Relaxed structures: VS2

The amount of Fe in VS2 was varied, by putting it in place of one V atom in cells of 27 and 12 atoms. In each cell the atoms and the lattice relaxed.

VS2 (P-3m1), spin-polarized, relaxed in HSE06+D3(BJ):
{"group": "P-3m1", "cell": {"a": 3.221, "c": 5.505}, "sites": [["S", "2d", "1/3", "2/3", 0.2556], ["V", "1a", 0, 0, 0]]}

Fe substituting for V in VS2 (P-3m1), 11.1% Fe, spin-polarized, relaxed in r2SCAN+D3(BJ) (doubtful):
27
Lattice="-0.0039 5.6409 5.7048 -4.8832 2.8239 -5.7048 -4.8708 -2.8121 5.7" pbc="T T T"
S -3.249 3.754 -1.488
S -4.847 6.595 -1.492
S -8.203 0.947 -1.374
S -4.946 0.945 -1.432
S -6.478 3.788 -1.428
S -1.586 0.867 -1.185
V -4.745 2.833 0.017
V -1.711 2.957 -0.003
V -3.281 5.676 -0.003
V -6.384 5.819 0.003
Fe -4.785 8.283 -0.003
V -7.925 2.999 0.067
S -6.481 1.885 1.405
S -3.259 1.857 1.408
S -4.875 4.72 1.404
S -4.855 0.935 4.285
S -3.268 3.74 4.288
S -6.527 3.766 4.289
V -3.511 5.548 5.626
V -4.957 2.711 5.675
V -6.723 5.623 5.69
S -4.834 -1.008 6.878
S -3.221 1.94 7.125
S -4.917 4.688 7.121
S -1.594 4.762 7.067
S -6.503 1.876 7.181
S -8.164 4.68 7.185

Fe substituting for V in VS2 (P-3m1), 11.1% Fe, spin-polarized, relaxed in rVV10:
27
Lattice="-0.013 5.6217 5.7924 -4.862 2.8221 -5.7924 -4.8564 -2.8038 5.7966" pbc="T T T"
S -4.906 0.938 -1.472
S -3.253 3.741 -1.493
S -6.476 3.786 -1.481
S -4.845 6.535 -1.543
S -8.168 0.942 -1.408
S -1.524 0.871 -1.228
V -4.814 2.769 -0.015
V -1.698 2.935 -0.004
V -7.973 2.97 0.001
V -3.307 5.722 -0.004
V -6.363 5.768 0.017
Fe -4.726 8.18 -0.004
S -6.504 1.911 1.439
S -4.869 4.711 1.445
S -3.282 1.907 1.463
S -4.872 0.989 4.326
S -6.507 3.766 4.344
S -3.265 3.781 4.35
V -4.853 2.747 5.804
V -6.676 5.588 5.773
V -3.448 5.583 5.789
S -4.854 -1.051 7.017
S -1.594 4.738 7.198
S -6.475 1.88 7.283
S -3.221 1.911 7.262
S -8.099 4.656 7.333
S -4.902 4.695 7.27

Fe substituting for V in VS2 (P-3m1), 11.1% Fe, spin-polarized, relaxed in r2SCAN+rVV10 (doubtful):
27
Lattice="-0.0306 5.6532 5.7826 -4.8805 2.8531 -5.7826 -4.8755 -2.8149 5.7971" pbc="T T T"
S -3.251 3.761 -1.518
S -4.854 6.64 -1.459
S -8.215 0.996 -1.38
S -4.979 0.961 -1.437
S -6.485 3.842 -1.402
S -1.62 0.879 -1.225
V -4.736 2.852 0.012
V -1.695 2.93 -0.004
V -3.209 5.552 -0.004
V -6.339 5.93 0.026
Fe -4.853 8.399 -0.004
V -7.925 3.065 0.104
S -6.484 1.889 1.394
S -3.267 1.855 1.412
S -4.882 4.741 1.413
S -4.854 0.939 4.378
S -3.275 3.742 4.396
S -6.546 3.78 4.377
V -3.573 5.577 5.686
V -4.983 2.71 5.778
V -6.846 5.637 5.764
S -4.832 -0.976 7.015
S -3.224 1.975 7.227
S -8.205 4.706 7.249
S -4.966 4.72 7.192
S -1.636 4.795 7.171
S -6.512 1.878 7.308

Fe substituting for V in VS2 (P-3m1), 25% Fe, spin-polarized, relaxed in r2SCAN+D3(BJ) (doubtful):
12
Lattice="0.0049 0.0028 -5.7147 3.2271 -5.5894 0 -3.181 -5.5628 0.0055" pbc="T T T"
Fe 3.098 -5.374 -5.702
V 1.674 -2.909 -5.702
V 0.199 -5.612 -5.65
S -1.68 -6.429 -4.459
S 1.693 -6.49 -4.288
S 0.003 -3.732 -4.27
S 0.026 -9.257 -4.201
S 1.583 -4.631 -1.483
S 0.037 -7.439 -1.413
S -1.647 -4.691 -1.395
S -0.013 -1.74 -1.224
V -1.66 -2.959 -0.034

Fe substituting for V in VS2 (P-3m1), 25% Fe, spin-polarized, relaxed in rVV10:
12
Lattice="-0.0001 -0.0001 -5.7585 3.2559 -5.6395 0 -3.2107 -5.6133 -0.0002" pbc="T T T"
V 0.239 -5.672 -5.678
Fe 3.1 -5.39 -5.746
V 1.699 -2.964 -5.746
S -1.691 -6.485 -4.508
S 1.71 -6.548 -4.297
S -0.012 -3.763 -4.296
S 0.018 -9.328 -4.217
S 1.584 -4.664 -1.516
S 0.036 -7.495 -1.437
S -1.669 -4.739 -1.436
S -0.023 -1.763 -1.225
V -1.692 -3.027 -0.055

Fe substituting for V in VS2 (P-3m1), 25% Fe, spin-polarized, relaxed in r2SCAN+rVV10 (doubtful):
12
Lattice="0.0042 0.0024 -5.7613 3.2338 -5.6011 0 -3.1879 -5.5746 0.0048" pbc="T T T"
V 0.196 -5.627 -5.698
Fe 3.105 -5.388 -5.749
V 1.676 -2.914 -5.749
S -1.685 -6.443 -4.503
S 1.695 -6.503 -4.333
S 0.002 -3.74 -4.315
S 0.024 -9.278 -4.246
S 1.588 -4.641 -1.485
S 0.037 -7.455 -1.416
S -1.651 -4.7 -1.398
S -0.013 -1.743 -1.228
V -1.66 -2.964 -0.033
